Relaxed structures: Pb5Sn2Se7

In Pb5Sn2Se7, one Se atom in 14 (site 4 of 4) was replaced by N, P or I. All runs used one cell of 28 atoms, in which the atoms and the lattice relaxed.

Pb5Sn2Se7 (C2/m), relaxed in r2SCAN (our DFT code):
{"group": "C2/m", "cell": {"a": 7.512, "b": 30.382, "c": 4.336, "beta": 125.24}, "sites": [["Pb", "2a", 0, 0, 0], ["Pb", "4g", 0, 0.1425, 0], ["Pb", "4g", 0, 0.2869, 0], ["Se", "2d", 0, 0.5, 0.5], ["Se", "4h", 0, 0.0715, 0.5], ["Se", "4h", 0, 0.2153, 0.5], ["Se", "4h", 0, 0.3605, 0.5], ["Sn", "4g", 0, 0.4297, 0]]}

Pb5Sn2Se7 (C2/m), relaxed in PBEsol (our DFT code):
{"group": "C2/m", "cell": {"a": 7.416, "b": 30.001, "c": 4.281, "beta": 125.21}, "sites": [["Pb", "2a", 0, 0, 0], ["Pb", "4g", 0, 0.1429, 0], ["Pb", "4g", 0, 0.2873, 0], ["Se", "2d", 0, 0.5, 0.5], ["Se", "4h", 0, 0.0716, 0.5], ["Se", "4h", 0, 0.2155, 0.5], ["Se", "4h", 0, 0.3608, 0.5], ["Sn", "4g", 0, 0.4298, 0]]}

Pb5Sn2Se7 (C2/m), relaxed in GAM (VASP):
{"group": "C2/m", "cell": {"a": 7.77, "b": 31.424, "c": 4.485, "beta": 125.21}, "sites": [["Pb", "2a", 0, 0, 0], ["Pb", "4g", 0, 0.1421, 0], ["Pb", "4g", 0, 0.2862, 0], ["Se", "2d", 0, 0.5, 0.5], ["Se", "4h", 0, 0.0715, 0.5], ["Se", "4h", 0, 0.215, 0.5], ["Se", "4h", 0, 0.3598, 0.5], ["Sn", "4g", 0, 0.4292, 0]]}

Pb5Sn2Se7 (C2/m), relaxed in HSE06 (our DFT code):
{"group": "C2/m", "cell": {"a": 7.507, "b": 30.352, "c": 4.333, "beta": 125.24}, "sites": [["Pb", "2a", 0, 0, 0], ["Pb", "4g", 0, 0.1425, 0], ["Pb", "4g", 0, 0.2868, 0], ["Se", "2d", 0, 0.5, 0.5], ["Se", "4h", 0, 0.0715, 0.5], ["Se", "4h", 0, 0.2152, 0.5], ["Se", "4h", 0, 0.3603, 0.5], ["Sn", "4g", 0, 0.4296, 0]]}

Pb5Sn2Se7 (C2/m), relaxed in LDA (CP2K):
{"group": "C2/m", "cell": {"a": 7.313, "b": 29.58, "c": 4.221, "beta": 125.23}, "sites": [["Pb", "2a", 0, 0, 0], ["Pb", "4g", 0, 0.143, 0], ["Pb", "4g", 0, 0.2868, 0], ["Se", "2d", 0, 0.5, 0.5], ["Se", "4h", 0, 0.0716, 0.5], ["Se", "4h", 0, 0.2153, 0.5], ["Se", "4h", 0, 0.36, 0.5], ["Sn", "4g", 0, 0.4295, 0]]}

N substituting for Se (site 4 of 4) in Pb5Sn2Se7 (C2/m), 1 in 14, relaxed in r2SCAN (our DFT code):
28
Lattice="-4.2377 6.0615 0 4.2342 6.0591 0 2.1171 3.0295 -15.3337" pbc="T T T"
Pb -2.092 9.087 -15.308
Pb 2.086 9.094 -15.308
Se -0.003 9.09 -13.176
Sn 0.011 6.04 -13.078
Sn 4.222 6.079 -13.078
Se 4.233 9.089 -13.122
Se 2.116 6.06 -11.178
Se 2.114 12.12 -11.157
Pb 2.108 3.08 -10.847
Pb 2.124 9.04 -10.847
Se -0.003 9.09 -8.706
Se 4.233 9.089 -8.718
Pb -0.225 6.065 -8.456
Pb 0.22 12.116 -8.456
N -2.12 6.061 -6.99
Se 2.116 6.06 -6.572
Pb -2.118 8.48 -6.523
Pb 2.113 9.7 -6.523
Pb 0.077 6.058 -4.447
Pb 4.155 6.062 -4.447
Se -0.001 3.03 -4.303
Se -0.003 9.09 -4.296
Se 2.116 6.06 -2.349
Se -2.12 6.061 -2.187
Sn -2.118 9.064 -2.169
Sn 2.113 9.117 -2.169
Se -0.001 3.03 -0.119
Se -0.003 9.09 -0.14

N substituting for Se (site 4 of 4) in Pb5Sn2Se7 (C2/m), 1 in 14, relaxed in PBEsol (our DFT code):
28
Lattice="-4.189 5.9887 0 4.1902 5.9895 0 2.0951 2.9948 -15.0123" pbc="T T T"
Se 0.001 8.984 -12.902
Se 4.19 8.984 -12.864
Sn 0.025 5.983 -12.817
Sn 4.165 5.995 -12.817
Se 2.096 11.978 -10.887
Se 2.095 5.989 -10.846
Pb 2.092 3.041 -10.652
Pb 2.099 8.938 -10.652
Se 0.001 8.984 -8.521
Se 4.19 8.984 -8.522
Pb -0.24 5.991 -8.284
Pb 0.242 11.976 -8.284
N -2.094 5.989 -6.686
Se 2.095 5.989 -6.475
Pb -2.093 8.467 -6.376
Pb 2.095 9.5 -6.376
Pb -0.031 5.988 -4.454
Pb 0.032 11.98 -4.454
Se 0 2.995 -4.195
Se 0.001 8.984 -4.189
Se 2.095 5.989 -2.335
Se -2.094 5.989 -2.178
Sn 2.099 3.008 -2.122
Sn 2.092 8.97 -2.122
Se 0 2.995 -0.024
Pb 0 5.996 -0.045
Se 0.001 8.984 -0.025
Pb 0.002 11.972 -0.045

N substituting for Se (site 4 of 4) in Pb5Sn2Se7 (C2/m), 1 in 14, relaxed in GAM (VASP) (doubtful: the cells may differ in a second way, such as a distortion that only some of them made, so their differences needn't come from the stated change):
28
Lattice="-4.4081 6.2061 0 4.406 6.2047 0 2.203 3.1023 -16.4255" pbc="T T T"
Pb -2.169 9.309 -16.305
Pb 2.166 9.307 -16.305
Se -0.002 9.308 -14.241
Se 4.405 9.307 -14.217
Sn -0.013 6.175 -13.868
Sn 4.418 6.235 -13.868
Se 2.202 6.205 -12.088
Se 2.201 12.41 -12.024
Pb 2.199 3.155 -11.511
Pb 2.206 9.255 -11.511
Se -0.002 9.308 -9.511
Se 4.405 9.307 -9.516
Pb -0.274 6.208 -8.828
Pb 0.271 12.408 -8.828
N -2.205 6.206 -7.465
Se 2.202 6.205 -7.008
Pb -2.204 8.816 -6.88
Pb 2.201 9.8 -6.88
Se -0.001 3.103 -4.865
Se -0.002 9.308 -4.866
Pb 0.139 6.205 -4.619
Pb 4.266 6.205 -4.619
Se 2.202 6.205 -2.524
Se -2.205 6.206 -2.433
Sn -2.205 9.244 -2.222
Sn 2.202 9.372 -2.222
Se -0.001 3.103 -0.365
Se -0.002 9.308 -0.368

N substituting for Se (site 4 of 4) in Pb5Sn2Se7 (C2/m), 1 in 14, relaxed in HSE06 (our DFT code):
28
Lattice="-4.2681 6.0551 0 4.2564 6.047 0 2.1282 3.0235 -15.2237" pbc="T T T"
Pb -2.099 9.072 -15.189
Pb 2.081 9.081 -15.189
Se -0.009 9.077 -13.053
Sn 0.012 6.027 -13.023
Sn 4.239 6.071 -13.023
Se 4.254 9.073 -13.003
Se 2.125 6.049 -11.125
Se 2.119 12.1 -11.098
Pb 2.116 3.074 -10.786
Pb 2.135 9.024 -10.786
Se -0.009 9.077 -8.606
Se 4.254 9.073 -8.624
Pb -0.232 6.056 -8.443
Pb 0.214 12.097 -8.443
N -2.137 6.053 -7.02
Se 2.125 6.049 -6.528
Pb -2.136 8.435 -6.504
Pb 2.119 9.718 -6.504
Pb 0.119 6.047 -4.404
Pb 4.132 6.051 -4.404
Se -0.003 3.026 -4.2
Se -0.009 9.077 -4.204
Se 2.125 6.049 -2.308
Se -2.137 6.053 -2.165
Sn -2.136 9.033 -2.156
Sn 2.118 9.12 -2.156
Se -0.003 3.026 -0.087
Se -0.009 9.077 -0.103

N substituting for Se (site 4 of 4) in Pb5Sn2Se7 (C2/m), 1 in 14, relaxed in LDA (CP2K):
28
Lattice="-4.134 5.9089 0 4.1343 5.9092 0 2.0671 2.9546 -14.8332" pbc="T T T"
Se 0 8.864 -12.751
Se 4.134 8.864 -12.717
Sn 0.023 5.899 -12.649
Sn 4.112 5.92 -12.649
Se 2.067 5.909 -10.702
Se 2.067 11.818 -10.746
Pb 2.06 3.003 -10.506
Pb 2.075 8.816 -10.506
Se 0 8.864 -8.439
Se 4.134 8.864 -8.439
Pb -0.228 5.912 -8.188
Pb 0.229 11.815 -8.188
N -2.067 5.909 -6.673
Se 2.067 5.909 -6.392
Pb -2.064 8.338 -6.304
Pb 2.065 9.389 -6.304
Pb 0.003 5.908 -4.363
Pb 4.132 5.91 -4.363
Se 0 2.955 -4.177
Se 0 8.864 -4.174
Se 2.067 5.909 -2.3
Sn 2.07 2.959 -2.1
Se -2.067 5.909 -2.148
Sn 2.065 8.859 -2.1
Se 0 2.955 -0.046
Pb -4.12 5.903 -0.017
Pb -0.014 5.915 -0.017
Se 0 8.864 -0.041

P substituting for Se (site 4 of 4) in Pb5Sn2Se7 (C2/m), 1 in 14, relaxed in r2SCAN (our DFT code):
28
Lattice="-4.2855 6.0935 0 4.2894 6.0963 0 2.1447 3.0482 -15.2725" pbc="T T T"
Se 0.003 9.142 -13.084
Se 4.29 9.144 -13.099
Sn 0.018 6.102 -13.033
Sn 4.273 6.089 -13.033
Se 2.146 6.096 -11.135
Se 2.148 12.191 -11.096
Pb 2.147 3.063 -10.87
Pb 2.144 9.128 -10.87
Se 0.003 9.142 -8.716
Se 4.29 9.144 -8.702
Pb -0.085 6.095 -8.548
Pb 0.091 12.19 -8.548
P -2.142 6.094 -6.575
Se 2.146 6.096 -6.596
Pb -2.143 9.011 -6.477
Pb 2.149 9.274 -6.477
Pb -0.065 6.092 -4.457
Pb 0.071 12.193 -4.457
Se 0.001 3.047 -4.288
Se 0.003 9.142 -4.265
Se -2.142 6.094 -2.214
Se 2.146 6.096 -2.194
Sn 2.153 3.079 -2.125
Sn 2.139 9.112 -2.125
Se 0.001 3.047 -0.108
Se 0.003 9.142 -0.145
Pb 0.013 6.096 -0.016
Pb 4.279 6.095 -0.016

P substituting for Se (site 4 of 4) in Pb5Sn2Se7 (C2/m), 1 in 14, relaxed in PBEsol (our DFT code):
28
Lattice="-4.2225 6.0336 0 4.2326 6.0407 0 2.1163 3.0204 -15.027" pbc="T T T"
Sn 0.021 6.042 -12.871
Sn 4.217 6.036 -12.871
Se 0.008 9.056 -12.869
Se 4.235 9.059 -12.876
Se 2.119 6.039 -10.864
Se 2.124 12.076 -10.861
Pb 2.117 3.038 -10.72
Pb 2.12 9.04 -10.72
Pb -0.072 6.037 -8.492
Se 0.008 9.056 -8.549
Se 4.235 9.059 -8.54
Pb 0.087 12.074 -8.492
P -2.109 6.035 -6.475
Se 2.119 6.039 -6.486
Pb -2.107 8.927 -6.39
Pb 2.122 9.185 -6.39
Pb -0.06 6.035 -4.421
Pb 0.075 12.077 -4.421
Se 0.003 3.019 -4.177
Se 0.008 9.056 -4.168
Se -2.109 6.035 -2.17
Se 2.119 6.039 -2.169
Sn 2.12 3.047 -2.109
Sn 2.117 9.031 -2.109
Se 0.003 3.019 -0.008
Pb 0.015 6.042 -0.044
Pb 4.223 6.036 -0.044
Se 0.008 9.056 -0.02

P substituting for Se (site 4 of 4) in Pb5Sn2Se7 (C2/m), 1 in 14, relaxed in GAM (VASP) (doubtful: the cells may differ in a second way, such as a distortion that only some of them made, so their differences needn't come from the stated change):
28
Lattice="-4.4294 6.2595 0 4.4293 6.2594 0 2.2146 3.1297 -16.4568" pbc="T T T"
Pb 2.213 3.13 -16.335
Pb 2.216 9.389 -16.335
Se 0 9.389 -14.28
Se 4.429 9.389 -14.285
Sn -0.004 6.263 -13.904
Sn 0.004 12.515 -13.904
Se 2.215 6.259 -12.126
Se 2.215 12.519 -12.072
Pb 2.215 3.153 -11.549
Pb 2.214 9.366 -11.549
Se 0 9.389 -9.572
Se 4.429 9.389 -9.571
Pb -0.106 6.259 -9.005
Pb 0.105 12.519 -9.005
P -2.215 6.259 -7.146
Se 2.215 6.259 -7.123
Pb -2.215 9.228 -6.836
Pb 2.214 9.55 -6.836
Se 0 9.389 -4.851
Se 0 3.13 -4.85
Pb -0.026 6.26 -4.606
Pb 0.025 12.519 -4.606
Se -2.215 6.259 -2.495
Se 2.215 6.259 -2.487
Sn 2.214 3.153 -2.186
Sn 2.215 9.366 -2.186
Se 0 9.389 -0.352
Se 0 3.13 -0.345

P substituting for Se (site 4 of 4) in Pb5Sn2Se7 (C2/m), 1 in 14, relaxed in HSE06 (our DFT code):
28
Lattice="-4.2989 6.098 0 4.2916 6.0929 0 2.1458 3.0465 -15.1503" pbc="T T T"
Sn 0.02 6.1 -12.962
Sn 4.268 6.088 -12.962
Se -0.005 9.143 -12.964
Se 4.29 9.141 -12.976
Se 2.144 6.094 -11.028
Se 2.14 12.19 -10.987
Pb 2.15 3.058 -10.816
Pb 2.138 9.13 -10.816
Se -0.005 9.143 -8.614
Se 4.29 9.141 -8.606
Pb -0.092 6.096 -8.51
Pb 0.081 12.19 -8.51
P -2.151 6.097 -6.528
Se 2.144 6.094 -6.539
Pb -2.158 9.014 -6.448
Pb 2.147 9.272 -6.448
Pb -0.073 6.091 -4.434
Pb 0.062 12.195 -4.434
Se -0.002 3.048 -4.214
Se -0.005 9.143 -4.197
Se -2.151 6.097 -2.192
Se 2.144 6.094 -2.174
Sn 2.159 3.075 -2.121
Sn 2.129 9.113 -2.121
Se -0.005 9.143 -0.074
Se -0.002 3.048 -0.04
Pb 0.009 6.099 -0.042
Pb 4.279 6.09 -0.042

P substituting for Se (site 4 of 4) in Pb5Sn2Se7 (C2/m), 1 in 14, relaxed in LDA (CP2K):
28
Lattice="-4.1622 5.9525 0 4.1708 5.9585 0 2.0854 2.9793 -14.8216" pbc="T T T"
Sn 0.02 5.961 -12.679
Sn 4.155 5.953 -12.679
Se 0.006 8.933 -12.695
Se 4.173 8.936 -12.703
Se 2.088 5.957 -10.689
Se 2.092 11.913 -10.686
Pb 2.088 2.996 -10.572
Pb 2.087 8.918 -10.572
Pb -0.07 5.955 -8.36
Se 0.006 8.933 -8.446
Se 4.173 8.936 -8.437
Pb 0.083 11.911 -8.36
P -2.079 5.954 -6.379
Se 2.088 5.957 -6.389
Pb -2.078 8.807 -6.311
Pb 2.091 9.059 -6.311
Pb -0.061 5.953 -4.358
Pb 0.074 11.913 -4.358
Se 0.002 2.978 -4.158
Se 0.006 8.933 -4.148
Sn 2.09 3.003 -2.083
Se -2.079 5.954 -2.141
Se 2.088 5.957 -2.137
Sn 2.085 8.911 -2.083
Se 0.002 2.978 -0.014
Pb 0.017 5.959 -0.043
Pb 4.158 5.955 -0.043
Se 0.006 8.933 -0.026

I substituting for Se (site 4 of 4) in Pb5Sn2Se7 (C2/m), 1 in 14, relaxed in r2SCAN (our DFT code) (doubtful: two programs disagree under PBEsol):
28
Lattice="-4.3844 6.202 -0.021 4.423 6.2295 -0.0233 2.2153 3.1693 -15.2378" pbc="T T T"
Pb 2.243 3.249 -15.155
Se 2.212 6.298 -15.222
Pb 2.195 9.447 -15.176
Se 2.225 12.51 -15.246
Sn 0.007 6.373 -13.246
Sn 4.455 6.412 -13.247
Se 0.018 9.192 -13.068
Se 4.432 9.218 -13.076
Se 2.205 6.219 -11.047
Se 2.229 12.445 -10.975
Pb -2.187 9.319 -10.904
Pb 2.239 9.416 -10.902
Pb 0.116 6.266 -9.009
Pb 4.312 6.275 -9.018
Se 0.026 9.319 -8.701
Se 4.417 9.33 -8.71
Pb 2.23 9.146 -6.551
Pb 2.225 3.347 -6.517
I -2.196 6.214 -6.536
Se 2.211 6.235 -6.496
Se 0.014 9.339 -4.268
Se -0.003 3.122 -4.236
Pb 0.142 6.281 -4.166
Pb 4.289 6.285 -4.161
Sn 2.218 3.195 -2.196
Sn 2.261 9.511 -2.227
Se -2.188 6.083 -2.15
Se 2.212 6.052 -2.085

I substituting for Se (site 4 of 4) in Pb5Sn2Se7 (C2/m), 1 in 14, relaxed in PBEsol (our DFT code) (doubtful: two programs disagree under PBEsol):
28
Lattice="-4.3405 6.0977 -0.0028 4.3559 6.1085 -0.0024 2.1773 3.0607 -15.0014" pbc="T T T"
Pb -2.136 9.191 -14.915
Pb 2.146 9.174 -14.914
Sn -0.033 6.138 -12.987
Sn 4.383 6.17 -12.989
Se 0.004 9.112 -12.827
Se 4.354 9.123 -12.847
Se 2.176 6.098 -10.926
Se 2.183 12.203 -10.842
Pb -2.178 9.124 -10.702
Pb 2.188 9.193 -10.703
Pb 0.12 6.11 -8.839
Pb 4.231 6.112 -8.838
Se 0.006 9.147 -8.533
Se 4.352 9.152 -8.532
I -2.173 6.094 -6.468
Se 2.176 6.1 -6.464
Pb 2.176 3.232 -6.375
Pb 2.173 8.975 -6.379
Se -0.003 3.046 -4.17
Se 0.006 9.15 -4.177
Pb 0.119 6.114 -4.086
Pb 4.233 6.11 -4.085
Sn 2.159 3.041 -2.113
Se -2.172 6.076 -2.127
Sn 2.19 9.228 -2.118
Se 2.175 6.071 -2.034
Se -0.001 3.059 -0.008
Se 0.006 9.161 -0.016

I substituting for Se (site 4 of 4) in Pb5Sn2Se7 (C2/m), 1 in 14, relaxed in GAM (VASP) (doubtful: the cells may differ in a second way, such as a distortion that only some of them made, so their differences needn't come from the stated change):
28
Lattice="-4.5003 6.4978 -0.1563 4.504 6.5011 -0.1719 2.2775 3.6513 -16.3878" pbc="T T T"
Se 2.252 13.322 -16.431
Se 2.266 6.824 -16.257
Sn 0.015 6.991 -14.4
Sn 4.521 7.012 -14.397
Se 0.013 9.857 -14.187
Se 4.516 9.865 -14.147
Pb 2.297 10.114 -12.077
Pb 2.267 3.571 -11.948
Se 2.267 13.102 -11.859
Se 2.258 6.588 -11.756
Pb 0.053 6.74 -9.796
Pb 4.476 6.736 -9.811
Se 4.504 9.83 -9.468
Se 0.01 9.834 -9.436
Pb 2.274 9.688 -7.465
Pb 2.283 3.664 -7.287
I -2.254 6.626 -7.002
Se 2.251 6.657 -6.88
Pb 0.172 6.808 -4.646
Pb 4.333 6.811 -4.647
Se 0 9.841 -4.643
Se -0.027 3.341 -4.471
Sn 2.261 10.096 -2.739
Sn 2.255 3.488 -2.605
Se 2.247 6.389 -2.378
Se -2.257 6.432 -2.323
Pb -0.042 6.675 -0.214
Pb 0.046 0.174 -0.041

I substituting for Se (site 4 of 4) in Pb5Sn2Se7 (C2/m), 1 in 14, relaxed in HSE06 (our DFT code):
28
Lattice="-4.3056 6.1829 -0.0063 4.3801 6.236 -0.0114 2.1989 3.1392 -15.4228" pbc="T T T"
Se 2.165 6.251 -15.413
Se 2.216 12.457 -15.389
Pb 2.233 3.197 -15.34
Pb 2.211 9.389 -15.339
Sn 0.051 6.34 -13.397
Sn 4.456 6.389 -13.377
Se 0.043 9.165 -13.233
Se 4.399 9.201 -13.227
Se 2.175 6.208 -11.15
Se 2.204 12.426 -11.092
Pb -2.118 9.28 -11.013
Pb 2.247 9.382 -11.013
Pb 0.128 6.244 -9.094
Pb 4.267 6.268 -9.112
Se 0.044 9.302 -8.792
Se 4.367 9.326 -8.825
Pb 2.239 3.341 -6.581
I -2.16 6.2 -6.608
Se 2.182 6.231 -6.572
Pb 2.248 9.136 -6.616
Se -0.008 3.108 -4.271
Se 0.007 9.321 -4.327
Pb 0.158 6.256 -4.215
Pb 4.258 6.261 -4.198
Sn 2.236 3.191 -2.225
Se -2.14 6.067 -2.168
Sn 2.323 9.496 -2.217
Se 2.196 6.052 -2.117

I substituting for Se (site 4 of 4) in Pb5Sn2Se7 (C2/m), 1 in 14, relaxed in LDA (CP2K):
28
Lattice="-4.2823 6.0135 -0.0017 4.2973 6.0241 -0.0007 2.1469 3.015 -14.7954" pbc="T T T"
Pb 2.115 9.047 -14.708
Pb -2.109 9.064 -14.708
Sn -0.034 6.055 -12.797
Sn 4.322 6.085 -12.798
Se 0.002 8.985 -12.654
Se 4.296 8.996 -12.671
Se 2.147 6.009 -10.747
Se 2.155 12.032 -10.666
Pb -2.152 9.002 -10.549
Pb 2.157 9.071 -10.549
Pb 0.118 6.031 -8.701
Pb 4.173 6.031 -8.699
Se 0.007 9.016 -8.426
Se 4.292 9.021 -8.424
I -2.143 6.004 -6.369
Se 2.147 6.011 -6.367
Pb 2.144 3.186 -6.3
Pb 2.141 8.846 -6.303
Se -0.002 2.997 -4.138
Se 0.007 9.017 -4.142
Pb 0.116 6.032 -4.031
Pb 4.175 6.029 -4.031
Sn 2.129 3.004 -2.095
Se -2.142 5.987 -2.097
Sn 2.159 9.101 -2.098
Se 2.146 5.982 -2.011
Se 0 3.009 -0.006
Se 0.007 9.026 -0.012
